Relaxed structures from a DFT study of Gd on C's site in C (Fd-3m)

They can include metastable forms and reference structures, such as a clean host or a free molecule. Learned potentials proposed many of the starting structures, and made any amorphous part.

A periodic cell (C279Gd, charge -1), relaxed in r2SCAN:
280
Lattice="0 -7.1195 10.6792 -7.1195 -10.6792 0 10.6792 0 -7.1195" pbc="T T T"
Gd 4.004 -10.237 -6.674
C 9.288 -1.391 -6.714
C 4.885 -7.553 -5.79
C 6.674 -5.779 -5.785
C 8.449 -4.008 -5.784
C 8.443 -0.44 -5.791
C 2.845 -9.076 -5.518
C 5.779 -6.672 -4.897
C 7.562 -4.894 -4.893
C 5.779 -3.114 -4.893
C 9.345 -3.116 -4.895
C 7.562 -1.334 -4.897
C 2.168 -10.194 -4.839
C 3.962 -8.397 -4.84
C 3.118 -11.117 -3.995
C 1.282 -9.345 -3.953
C 4.885 -9.347 -3.997
C 6.667 -7.565 -4.009
C 3.112 -7.511 -3.955
C 4.891 -5.775 -4
C 6.674 -4.001 -4.005
C 4.891 -2.225 -4.002
C 8.456 -2.221 -4.008
C 6.669 -0.445 -4.001
C 2.225 -12.012 -3.114
C 0.415 -10.23 -3.084
C 4.002 -10.231 -3.109
C 5.777 -8.454 -3.117
C 2.21 -8.441 -3.09
C 0.442 -6.67 -3.111
C 7.559 -6.676 -3.118
C 3.997 -6.643 -3.087
C 2.223 -4.887 -3.107
C 5.783 -4.889 -3.115
C 4.002 -3.111 -3.111
C 7.565 -3.112 -3.117
C 5.784 -1.337 -3.114
C 3.113 -12.907 -2.221
C -2.221 -11.123 -2.226
C 1.328 -11.123 -2.218
C 4.894 -11.122 -2.223
C -0.461 -9.343 -2.207
C 3.106 -9.339 -2.218
C 1.328 -7.557 -2.211
C 4.885 -7.558 -2.224
C -0.444 -5.782 -2.224
C 3.114 -5.767 -2.207
C 6.67 -5.784 -2.229
C 1.334 -4.005 -2.225
C 4.894 -4 -2.222
C 8.453 -4.004 -2.228
C 3.112 -2.221 -2.219
C 6.676 -2.225 -2.226
C 2.222 -13.795 -1.336
C 0.444 -12.016 -1.331
C 4.003 -12.006 -1.342
C -1.341 -10.232 -1.325
C 2.219 -10.232 -1.331
C 5.781 -10.232 -1.336
C 3.998 -8.451 -1.333
C 7.556 -8.455 -1.342
C -3.093 -8.442 -1.343
C 0.438 -8.45 -1.325
C -1.329 -6.667 -1.334
C 2.221 -6.667 -1.325
C 5.774 -6.675 -1.342
C 0.446 -4.894 -1.333
C 4.003 -4.887 -1.326
C 7.564 -4.895 -1.341
C 2.224 -3.113 -1.329
C 5.789 -3.114 -1.335
C 4.006 -1.333 -1.331
C 3.113 -14.682 -0.45
C 4.892 -12.889 -0.461
C 6.655 -7.564 -0.462
C 8.448 -5.786 -0.454
C 1.333 -12.906 -0.443
C -3.996 -11.118 -0.437
C -0.446 -11.125 -0.442
C 3.11 -11.122 -0.446
C -2.222 -9.34 -0.442
C 1.33 -9.342 -0.441
C 4.887 -9.343 -0.448
C -0.446 -7.56 -0.439
C 3.111 -7.562 -0.442
C -3.957 -7.512 -0.443
C -2.211 -5.768 -0.444
C 1.335 -5.781 -0.439
C 4.892 -5.785 -0.444
C -0.445 -4.007 -0.446
C 3.119 -4.005 -0.438
C 6.677 -4.008 -0.446
C 1.33 -2.232 -0.436
C 4.902 -2.229 -0.443
C 0.447 -13.798 0.447
C 4.006 -13.765 0.415
C -1.331 -12.017 0.448
C 2.221 -12.012 0.444
C 5.782 -12.007 0.438
C -3.108 -10.233 0.448
C 0.443 -10.232 0.447
C 3.999 -10.233 0.443
C -1.334 -8.451 0.449
C 2.222 -8.453 0.447
C 5.773 -8.457 0.438
C -4.842 -8.398 0.406
C 0.444 -6.672 0.449
C 4.002 -6.676 0.446
C 7.535 -6.681 0.414
C -3.088 -6.644 0.442
C -1.329 -4.888 0.445
C 5.791 -4.904 0.445
C 9.345 -4.899 0.443
C 0.447 -3.121 0.447
C 2.226 -4.896 0.451
C 4.035 -3.143 0.452
C 2.281 -1.389 0.486
C 1.337 -14.689 1.337
C -3.953 -12.955 1.336
C -0.442 -12.907 1.336
C 3.111 -12.898 1.329
C -2.217 -11.127 1.34
C 1.332 -11.122 1.334
C 4.887 -11.124 1.331
C -3.998 -9.349 1.33
C -0.445 -9.342 1.337
C 3.111 -9.344 1.334
C 6.659 -9.35 1.327
C -2.221 -7.558 1.336
C 1.334 -7.563 1.337
C 4.89 -7.567 1.333
C 8.403 -7.565 1.282
C -0.444 -5.783 1.338
C 3.116 -5.787 1.338
C 6.672 -5.792 1.329
C 10.238 -5.792 1.325
C 1.339 -4.011 1.342
C 4.91 -4.022 1.335
C -0.44 -2.234 1.33
C -5.518 -11.392 1.604
C 4.041 -15.52 2.169
C -1.329 -13.802 2.225
C 2.224 -13.794 2.225
C -3.091 -12.025 2.237
C 0.445 -12.012 2.224
C 3.999 -12.012 2.222
C -1.333 -10.233 2.227
C 2.222 -10.233 2.224
C 5.773 -10.24 2.22
C -3.116 -8.454 2.224
C 0.444 -8.453 2.226
C 4.001 -8.456 2.224
C 7.538 -8.468 2.211
C -1.334 -6.674 2.227
C 2.225 -6.676 2.227
C 5.782 -6.68 2.222
C 9.288 -6.716 2.168
C 0.446 -4.898 2.229
C 4.011 -4.904 2.228
C 7.565 -4.901 2.225
C 2.237 -3.14 2.239
C -6.637 -12.069 2.281
C -4.841 -10.271 2.28
C 1.325 -16.472 3.119
C -0.447 -14.683 3.114
C 3.117 -14.675 3.12
C -2.215 -12.909 3.119
C 1.329 -12.898 3.114
C 4.89 -12.9 3.111
C -0.445 -11.122 3.115
C 3.11 -11.122 3.113
C 6.655 -11.139 3.114
C 8.401 -9.395 3.116
C -2.221 -9.343 3.119
C 1.334 -9.343 3.114
C 4.889 -9.347 3.113
C -0.444 -7.563 3.116
C 3.114 -7.566 3.115
C 6.666 -7.571 3.11
C -2.229 -5.786 3.115
C 1.335 -5.788 3.118
C 4.896 -5.79 3.114
C -0.446 -4.011 3.12
C 3.121 -4.018 3.121
C -5.787 -12.955 3.166
C -3.956 -11.121 3.164
C -1.335 -15.576 4.002
C 2.168 -15.519 4.043
C -3.111 -13.797 4.006
C 0.416 -13.767 4.006
C 4 -13.786 4.004
C -4.884 -12.024 4.027
C -1.337 -12.009 4.009
C 2.221 -12.01 4.004
C 5.774 -12.019 4.003
C 7.532 -10.263 4.001
C -3.09 -10.235 4.032
C 0.444 -10.233 4.004
C 4.001 -10.235 4.003
C -1.335 -8.453 4.003
C 2.224 -8.456 4.004
C 5.78 -8.458 4.002
C 0.445 -6.677 4.006
C 4.006 -6.679 4.004
C 7.557 -6.677 4.002
C -1.338 -4.899 4.004
C 2.228 -4.904 4.011
C 0.448 -3.145 4.034
C -0.449 -16.462 4.893
C -2.224 -14.685 4.892
C 1.283 -14.633 4.892
C -4 -12.907 4.902
C -0.459 -12.892 4.892
C 3.108 -12.894 4.898
C -2.215 -11.121 4.907
C 1.333 -11.122 4.893
C 4.89 -11.124 4.895
C -4.007 -9.343 4.895
C -0.445 -9.345 4.893
C 3.114 -9.346 4.893
C 6.666 -9.35 4.894
C -2.23 -7.565 4.89
C 1.335 -7.567 4.893
C 4.894 -7.568 4.893
C -0.447 -5.788 4.894
C 3.117 -5.79 4.895
C 1.334 -4.022 4.91
C -3.109 -15.574 5.778
C 0.421 -15.562 5.795
C -4.892 -13.795 5.784
C -1.342 -13.79 5.785
C 2.211 -13.768 5.796
C -3.113 -12.014 5.79
C 0.439 -12.014 5.779
C 4 -12.008 5.787
C -1.331 -10.239 5.785
C 2.224 -10.233 5.783
C 0.444 -8.457 5.781
C 4.004 -8.457 5.782
C -1.339 -6.678 5.779
C 2.227 -6.678 5.783
C 5.789 -6.674 5.777
C 0.445 -4.904 5.79
C -2.211 -16.465 6.66
C -4 -14.682 6.665
C -0.454 -14.677 6.678
C -2.227 -12.904 6.675
C 1.329 -12.892 6.68
C -4.008 -11.121 6.672
C -0.444 -11.136 6.663
C 3.112 -11.119 6.678
C -2.232 -9.348 6.663
C 1.334 -9.348 6.669
C -0.45 -7.569 6.665
C 3.119 -7.566 6.669
C 1.337 -5.788 6.671
C -3.087 -17.351 7.536
C -4.884 -15.565 7.542
C 0.442 -10.261 7.538
C -1.347 -8.467 7.539
C -1.336 -15.569 7.565
C -3.114 -13.792 7.563
C -1.337 -12.019 7.561
C -3.12 -10.236 7.56
C 2.223 -8.453 7.565
C 0.444 -6.678 7.557
C -3.955 -16.466 8.405
C -5.789 -14.634 8.402
C -4.005 -12.895 8.448
C -2.23 -11.132 8.448
C -0.444 -9.394 8.404
C 1.328 -7.56 8.446
C -2.217 -14.677 8.453
C -4.84 -17.315 9.29
C -4.888 -13.771 9.332
C -3.117 -12.013 9.34
C -1.346 -10.257 9.333
C 0.406 -8.51 9.291
C -5.518 -16.195 9.966
C -0.714 -7.833 9.967

A periodic cell (C279Gd, charge +1), relaxed in r2SCAN:
280
Lattice="0 -7.1195 10.6792 -7.1195 -10.6792 0 10.6792 0 -7.1195" pbc="T T T"
C 9.331 -1.374 -6.707
Gd 3.83 -10.109 -6.507
C 4.868 -7.55 -5.78
C 6.67 -5.781 -5.784
C 8.452 -4.006 -5.785
C 8.443 -0.418 -5.783
C 2.74 -8.956 -5.407
C 5.777 -6.672 -4.891
C 7.563 -4.894 -4.892
C 5.786 -3.112 -4.894
C 9.347 -3.115 -4.897
C 7.567 -1.329 -4.893
C 2.127 -10.165 -4.796
C 3.942 -8.352 -4.797
C 3.111 -11.097 -3.991
C 4.865 -9.339 -3.993
C 6.666 -7.566 -4.007
C 4.89 -5.773 -3.995
C 6.677 -4.001 -4.004
C 4.897 -2.226 -4.006
C 8.46 -2.219 -4.008
C 6.669 -0.44 -3.999
C 1.25 -9.313 -3.919
C 3.087 -7.477 -3.918
C 2.222 -12.008 -3.114
C 0.403 -10.226 -3.071
C 3.994 -10.223 -3.099
C 2.193 -8.422 -3.06
C 5.774 -8.449 -3.115
C 0.431 -6.66 -3.101
C 7.56 -6.675 -3.116
C 3.996 -6.63 -3.07
C 2.222 -4.883 -3.104
C 5.788 -4.89 -3.113
C 4.01 -3.115 -3.115
C 7.569 -3.112 -3.116
C 5.789 -1.338 -3.116
C 3.115 -12.902 -2.222
C -2.215 -11.127 -2.231
C 1.326 -11.118 -2.213
C 4.89 -11.119 -2.219
C -0.47 -9.337 -2.198
C 3.1 -9.331 -2.204
C 4.885 -7.554 -2.215
C 1.315 -7.545 -2.192
C -0.453 -5.778 -2.218
C 3.112 -5.76 -2.197
C 6.674 -5.784 -2.225
C 1.336 -4.009 -2.227
C 4.899 -4.003 -2.222
C 8.456 -4.004 -2.227
C 3.123 -2.231 -2.23
C 6.681 -2.226 -2.226
C 2.224 -13.794 -1.335
C 0.446 -12.016 -1.329
C 4.001 -12.008 -1.334
C -1.343 -10.234 -1.323
C 2.216 -10.229 -1.323
C 5.778 -10.229 -1.332
C -3.105 -8.453 -1.341
C 7.557 -8.454 -1.34
C 0.43 -8.446 -1.314
C 3.997 -8.447 -1.324
C -1.339 -6.669 -1.329
C 2.218 -6.661 -1.314
C 5.782 -6.674 -1.333
C 0.444 -4.894 -1.332
C 4.009 -4.888 -1.322
C 7.568 -4.896 -1.336
C 2.236 -3.129 -1.34
C 5.796 -3.118 -1.335
C 4.023 -1.345 -1.343
C 4.891 -12.895 -0.451
C -3.974 -11.14 -0.459
C 6.666 -7.565 -0.451
C 1.351 -2.256 -0.458
C 3.116 -14.684 -0.447
C 1.335 -12.906 -0.441
C -0.445 -11.124 -0.44
C 3.109 -11.121 -0.44
C -2.226 -9.344 -0.44
C 1.327 -9.339 -0.434
C 4.888 -9.341 -0.441
C -0.454 -7.558 -0.433
C 3.11 -7.558 -0.434
C -3.984 -7.535 -0.447
C -2.224 -5.776 -0.442
C 1.331 -5.779 -0.433
C 4.898 -5.786 -0.439
C 8.456 -5.788 -0.449
C -0.446 -4.01 -0.448
C 3.126 -4.011 -0.439
C 6.682 -4.01 -0.444
C 4.911 -2.235 -0.447
C 0.45 -13.798 0.448
C 4.004 -13.78 0.433
C -1.328 -12.019 0.446
C 2.221 -12.013 0.449
C 5.779 -12.009 0.444
C -3.107 -10.243 0.441
C 3.999 -10.232 0.448
C 5.778 -8.454 0.444
C -4.867 -8.443 0.419
C -3.107 -6.66 0.446
C 7.555 -6.68 0.432
C -1.334 -4.892 0.446
C 5.797 -4.904 0.449
C 9.348 -4.899 0.444
C 0.455 -3.128 0.438
C 4.04 -3.145 0.448
C 2.3 -1.41 0.434
C 0.441 -10.232 0.451
C -1.339 -8.452 0.451
C 2.22 -8.451 0.452
C 0.441 -6.671 0.454
C 4.005 -6.674 0.451
C 2.229 -4.897 0.451
C 1.34 -14.689 1.34
C -3.946 -12.961 1.328
C -0.441 -12.907 1.337
C 3.112 -12.901 1.337
C -2.218 -11.129 1.337
C 1.331 -11.121 1.337
C 4.888 -11.122 1.335
C -3.998 -9.355 1.325
C -0.448 -9.342 1.339
C 3.111 -9.342 1.338
C 6.664 -9.347 1.331
C -2.228 -7.562 1.337
C 1.332 -7.562 1.34
C 4.893 -7.565 1.337
C 8.426 -7.576 1.304
C -0.448 -5.783 1.34
C 3.116 -5.787 1.34
C 6.68 -5.792 1.336
C 10.248 -5.798 1.322
C 1.341 -4.013 1.339
C 4.913 -4.023 1.336
C -0.432 -2.239 1.322
C -5.537 -11.373 1.473
C 4.032 -15.562 2.191
C -1.33 -13.799 2.225
C 2.221 -13.794 2.23
C -6.643 -12.052 2.239
C -3.098 -12.027 2.227
C 0.443 -12.01 2.225
C 3.999 -12.011 2.226
C -4.865 -10.261 2.235
C -1.336 -10.233 2.226
C 2.221 -10.232 2.226
C 5.777 -10.236 2.224
C -3.119 -8.456 2.224
C 0.442 -8.453 2.227
C 4.003 -8.454 2.226
C 7.55 -8.46 2.219
C -1.338 -6.674 2.228
C 2.224 -6.675 2.228
C 5.784 -6.676 2.226
C 9.335 -6.706 2.188
C 0.446 -4.897 2.228
C 4.011 -4.902 2.228
C 7.569 -4.896 2.23
C 2.24 -3.135 2.229
C 1.326 -16.463 3.139
C -0.45 -14.679 3.12
C 3.11 -14.671 3.138
C -5.777 -12.934 3.147
C -2.22 -12.907 3.118
C 1.325 -12.894 3.119
C 4.888 -12.898 3.116
C -3.982 -11.131 3.144
C -0.449 -11.121 3.116
C 3.111 -11.12 3.115
C 6.663 -11.129 3.114
C 8.422 -9.374 3.106
C -2.228 -9.344 3.115
C 1.332 -9.342 3.115
C 4.892 -9.344 3.114
C -0.447 -7.564 3.116
C 3.114 -7.565 3.116
C 6.669 -7.565 3.114
C -2.228 -5.785 3.116
C 1.335 -5.786 3.117
C 4.895 -5.787 3.117
C -0.444 -4.007 3.116
C 3.12 -4.014 3.12
C -1.341 -15.57 4.006
C -3.116 -13.794 4.006
C 0.401 -13.753 4.01
C 3.994 -13.779 4.013
C -4.893 -12.017 4.019
C -1.347 -12.003 4.007
C 2.218 -12.005 4.005
C 5.778 -12.014 4.006
C -3.111 -10.231 4.016
C 0.442 -10.231 4.003
C 4.003 -10.233 4.004
C 7.55 -10.247 4.004
C -1.338 -8.453 4.003
C 2.225 -8.455 4.003
C 5.783 -8.454 4.004
C 0.445 -6.676 4.004
C 4.006 -6.677 4.005
C 7.553 -6.667 4.009
C -1.336 -4.896 4.004
C 2.227 -4.9 4.008
C 0.446 -3.128 4.019
C 2.13 -15.474 4.066
C -0.458 -16.453 4.901
C -2.231 -14.68 4.896
C 1.251 -14.598 4.922
C -4.006 -12.905 4.901
C -0.472 -12.882 4.895
C 3.102 -12.885 4.905
C -2.23 -11.119 4.899
C 1.329 -11.119 4.893
C 4.893 -11.12 4.896
C -4.014 -9.342 4.894
C -0.449 -9.344 4.89
C 3.116 -9.345 4.89
C 6.673 -9.342 4.894
C -2.229 -7.565 4.891
C 1.335 -7.566 4.891
C 4.895 -7.565 4.893
C -0.445 -5.786 4.893
C 3.116 -5.787 4.893
C 1.335 -4.012 4.901
C -3.114 -15.573 5.781
C 0.394 -15.542 5.814
C -4.896 -13.793 5.785
C -1.354 -13.782 5.79
C 2.195 -13.741 5.814
C -3.121 -12.01 5.788
C 0.43 -12.006 5.782
C 4.002 -12.004 5.79
C -1.339 -10.235 5.78
C 2.226 -10.234 5.778
C 0.446 -8.458 5.776
C 4.008 -8.458 5.778
C -1.336 -6.677 5.78
C 2.229 -6.679 5.779
C 5.785 -6.671 5.781
C 0.446 -4.9 5.785
C -2.216 -16.462 6.664
C -4.005 -14.682 6.67
C -0.474 -14.664 6.692
C -2.238 -12.899 6.678
C 1.317 -12.876 6.69
C -4.012 -11.12 6.674
C -0.452 -11.132 6.661
C 3.114 -11.119 6.677
C 1.338 -9.353 6.66
C -2.233 -9.348 6.663
C -0.445 -7.571 6.663
C 3.125 -7.57 6.662
C 1.34 -5.789 6.667
C -3.087 -17.357 7.536
C -4.885 -15.575 7.548
C 0.445 -10.263 7.534
C -1.337 -8.469 7.542
C 2.235 -8.465 7.547
C -1.348 -15.566 7.574
C -3.122 -13.791 7.567
C -1.343 -12.015 7.562
C -3.121 -10.234 7.561
C 0.453 -6.686 7.551
C -3.956 -16.475 8.405
C -5.783 -14.655 8.427
C -2.233 -11.13 8.449
C -0.437 -9.401 8.396
C 1.35 -7.581 8.422
C -2.229 -14.677 8.459
C -4.01 -12.897 8.453
C -4.829 -17.365 9.278
C -4.896 -13.781 9.341
C -3.12 -12.013 9.343
C -1.339 -10.253 9.33
C 0.458 -8.531 9.268
C -5.559 -16.334 10.006
C -0.583 -7.818 9.981

A periodic cell (C279Gd, atomic moments summing to 0.9 μB), relaxed in r2SCAN:
280
Lattice="0 -7.1195 10.6792 -7.1195 -10.6792 0 10.6792 0 -7.1195" pbc="T T T"
Gd 3.752 -10.239 -6.678
C 9.285 -1.41 -6.726
C 4.89 -7.545 -5.778
C 6.675 -5.777 -5.783
C 8.449 -4.008 -5.786
C 8.44 -0.434 -5.797
C 2.838 -9.001 -5.443
C 5.784 -6.665 -4.89
C 7.563 -4.892 -4.892
C 5.781 -3.114 -4.893
C 9.345 -3.114 -4.898
C 7.564 -1.334 -4.897
C 2.167 -10.184 -4.821
C 3.985 -8.366 -4.808
C 3.119 -11.108 -3.992
C 4.89 -9.336 -3.988
C 6.671 -7.561 -4.004
C 4.893 -5.77 -3.995
C 6.675 -4 -4.003
C 4.893 -2.225 -4.004
C 8.457 -2.22 -4.009
C 6.669 -0.443 -4.002
C 1.276 -9.328 -3.945
C 3.11 -7.489 -3.933
C 2.224 -12.009 -3.114
C 0.415 -10.23 -3.084
C 4.003 -10.224 -3.104
C 2.208 -8.43 -3.076
C 5.781 -8.448 -3.109
C 0.437 -6.668 -3.109
C 7.561 -6.673 -3.116
C 4 -6.634 -3.076
C 2.223 -4.886 -3.107
C 5.785 -4.887 -3.112
C 4.004 -3.112 -3.112
C 7.566 -3.111 -3.117
C 5.785 -1.337 -3.115
C 3.113 -12.904 -2.222
C -2.221 -11.124 -2.227
C 1.328 -11.121 -2.217
C 4.891 -11.12 -2.221
C -0.463 -9.341 -2.207
C 3.106 -9.335 -2.211
C 1.323 -7.552 -2.205
C 4.888 -7.553 -2.217
C -0.45 -5.784 -2.224
C 3.113 -5.763 -2.203
C 6.672 -5.782 -2.226
C 1.334 -4.01 -2.228
C 4.895 -4 -2.221
C 8.453 -4.003 -2.227
C 3.115 -2.224 -2.223
C 6.676 -2.225 -2.225
C 2.221 -13.795 -1.335
C 0.443 -12.015 -1.331
C 4.001 -12.008 -1.338
C -1.342 -10.232 -1.326
C 2.218 -10.231 -1.329
C 5.779 -10.232 -1.335
C 7.555 -8.456 -1.343
C -3.103 -8.448 -1.337
C 0.435 -8.449 -1.322
C 3.998 -8.448 -1.33
C -1.336 -6.67 -1.333
C 2.22 -6.664 -1.322
C 5.777 -6.672 -1.337
C 0.444 -4.897 -1.335
C 4.003 -4.886 -1.324
C 7.564 -4.894 -1.338
C 2.227 -3.119 -1.334
C 5.788 -3.114 -1.334
C 4.01 -1.336 -1.334
C 4.89 -12.896 -0.455
C 6.656 -7.565 -0.461
C 8.449 -5.788 -0.453
C 3.114 -14.685 -0.448
C 1.332 -12.906 -0.443
C -3.992 -11.125 -0.444
C -0.447 -11.124 -0.441
C 3.108 -11.123 -0.444
C -2.225 -9.341 -0.44
C 1.328 -9.341 -0.439
C 4.885 -9.343 -0.446
C -0.45 -7.56 -0.438
C 3.109 -7.56 -0.439
C -3.969 -7.524 -0.437
C -2.219 -5.774 -0.444
C 1.332 -5.781 -0.438
C 4.893 -5.783 -0.442
C -0.447 -4.013 -0.45
C 3.12 -4.005 -0.439
C 6.677 -4.007 -0.444
C 1.335 -2.24 -0.448
C 4.902 -2.229 -0.443
C 0.446 -13.798 0.447
C 4.003 -13.778 0.427
C -1.333 -12.015 0.447
C 2.219 -12.014 0.446
C 5.778 -12.012 0.44
C -3.11 -10.232 0.449
C 0.441 -10.232 0.448
C 3.997 -10.234 0.444
C 2.22 -8.452 0.448
C 5.771 -8.457 0.437
C -4.849 -8.414 0.429
C -3.096 -6.652 0.446
C 4.001 -6.674 0.447
C 7.535 -6.681 0.415
C -1.333 -4.892 0.444
C 2.225 -4.895 0.449
C 5.788 -4.9 0.447
C 9.344 -4.9 0.443
C 0.447 -3.124 0.439
C 4.026 -3.135 0.45
C -1.336 -8.451 0.45
C 0.442 -6.671 0.45
C 2.273 -1.373 0.465
C 1.337 -14.69 1.338
C -3.965 -12.942 1.331
C -0.444 -12.906 1.335
C 3.111 -12.902 1.333
C -2.22 -11.125 1.338
C 1.33 -11.123 1.335
C 4.884 -11.126 1.331
C 6.653 -9.355 1.324
C -3.994 -9.341 1.339
C -0.447 -9.342 1.338
C 3.109 -9.344 1.335
C -2.221 -7.557 1.339
C 1.332 -7.563 1.338
C 4.888 -7.566 1.333
C 8.396 -7.582 1.273
C -0.446 -5.783 1.338
C 3.113 -5.786 1.337
C 6.67 -5.791 1.329
C 10.239 -5.801 1.321
C 1.337 -4.01 1.338
C 4.905 -4.016 1.335
C -0.439 -2.236 1.321
C -5.559 -11.309 1.522
C 9.286 -6.727 2.149
C 4.04 -15.544 2.194
C -1.333 -13.798 2.224
C 2.223 -13.795 2.228
C -3.1 -12.019 2.231
C 0.442 -12.013 2.224
C 3.998 -12.014 2.224
C -1.335 -10.232 2.227
C 2.22 -10.234 2.224
C 5.77 -10.242 2.22
C -3.112 -8.451 2.228
C 0.443 -8.453 2.226
C 3.999 -8.456 2.223
C 7.53 -8.473 2.206
C -1.334 -6.672 2.228
C 2.223 -6.675 2.226
C 5.778 -6.678 2.221
C 0.445 -4.896 2.227
C 4.006 -4.9 2.226
C 7.564 -4.9 2.225
C 2.232 -3.129 2.23
C -6.638 -12.044 2.256
C -4.85 -10.25 2.265
C 1.321 -16.477 3.123
C -0.45 -14.684 3.115
C 3.117 -14.673 3.129
C -5.786 -12.936 3.148
C -2.222 -12.907 3.116
C 1.328 -12.899 3.115
C 4.888 -12.901 3.115
C -0.447 -11.122 3.115
C 3.109 -11.123 3.113
C 6.654 -11.14 3.112
C 8.395 -9.405 3.098
C -2.221 -9.342 3.12
C 1.332 -9.344 3.113
C 4.887 -9.348 3.112
C -0.445 -7.563 3.116
C 3.112 -7.566 3.114
C 6.66 -7.572 3.108
C -2.227 -5.784 3.116
C 1.334 -5.786 3.116
C 4.892 -5.788 3.113
C -0.446 -4.008 3.117
C 3.116 -4.012 3.117
C -3.968 -11.115 3.154
C -1.341 -15.574 4.003
C -3.116 -13.795 4.004
C 0.413 -13.768 4.006
C 4.001 -13.784 4.011
C -4.89 -12.015 4.019
C -1.341 -12.01 4.005
C 2.22 -12.01 4.004
C 5.774 -12.018 4.005
C 7.533 -10.264 4
C -3.098 -10.233 4.025
C 0.443 -10.234 4.002
C 4 -10.236 4.002
C -1.335 -8.453 4.004
C 2.224 -8.456 4.002
C 5.777 -8.459 4.002
C 0.445 -6.676 4.005
C 4.003 -6.678 4.003
C 7.549 -6.676 4.002
C -1.337 -4.895 4.004
C 2.225 -4.9 4.007
C 0.445 -3.132 4.022
C 2.166 -15.502 4.053
C -0.456 -16.461 4.895
C -2.23 -14.684 4.892
C 1.276 -14.624 4.908
C -4.006 -12.906 4.898
C -0.463 -12.893 4.891
C 3.108 -12.891 4.901
C -2.221 -11.124 4.9
C 1.33 -11.123 4.891
C 4.89 -11.122 4.895
C -4.008 -9.342 4.896
C -0.446 -9.347 4.891
C 3.114 -9.346 4.891
C 6.666 -9.348 4.892
C -2.23 -7.564 4.891
C 1.335 -7.567 4.891
C 4.892 -7.567 4.892
C -0.447 -5.786 4.893
C 3.114 -5.789 4.893
C 1.333 -4.015 4.902
C -3.115 -15.575 5.779
C 0.412 -15.557 5.799
C -4.896 -13.795 5.784
C -1.348 -13.79 5.784
C 2.209 -13.757 5.806
C -3.119 -12.015 5.786
C 0.435 -12.015 5.778
C 4.002 -12.006 5.789
C -1.336 -10.242 5.778
C 2.225 -10.236 5.779
C 0.444 -8.459 5.777
C 4.004 -8.458 5.781
C -1.338 -6.677 5.778
C 2.225 -6.679 5.781
C 5.784 -6.674 5.78
C 0.444 -4.901 5.786
C -2.219 -16.464 6.664
C -4.005 -14.684 6.669
C -0.463 -14.675 6.682
C -2.233 -12.906 6.672
C 1.324 -12.888 6.683
C -4.012 -11.125 6.671
C -0.449 -11.141 6.656
C 3.113 -11.119 6.677
C -2.236 -9.355 6.656
C 1.334 -9.353 6.663
C -0.45 -7.573 6.66
C 3.118 -7.567 6.667
C 1.335 -5.789 6.669
C -3.095 -17.354 7.543
C -4.89 -15.573 7.549
C 0.444 -10.273 7.527
C -1.349 -8.478 7.525
C -1.343 -15.57 7.569
C -3.12 -13.795 7.563
C -1.341 -12.024 7.556
C -3.124 -10.241 7.556
C 2.227 -8.459 7.557
C 0.446 -6.684 7.553
C -3.969 -16.471 8.417
C -5.789 -14.654 8.421
C -4.01 -12.902 8.45
C -2.237 -11.141 8.442
C -0.447 -9.417 8.381
C 1.332 -7.572 8.437
C -2.226 -14.68 8.455
C -4.849 -17.336 9.307
C -4.893 -13.781 9.341
C -3.123 -12.02 9.34
C -1.349 -10.271 9.321
C 0.427 -8.542 9.258
C -0.725 -7.91 9.89
C -5.561 -16.277 10.051
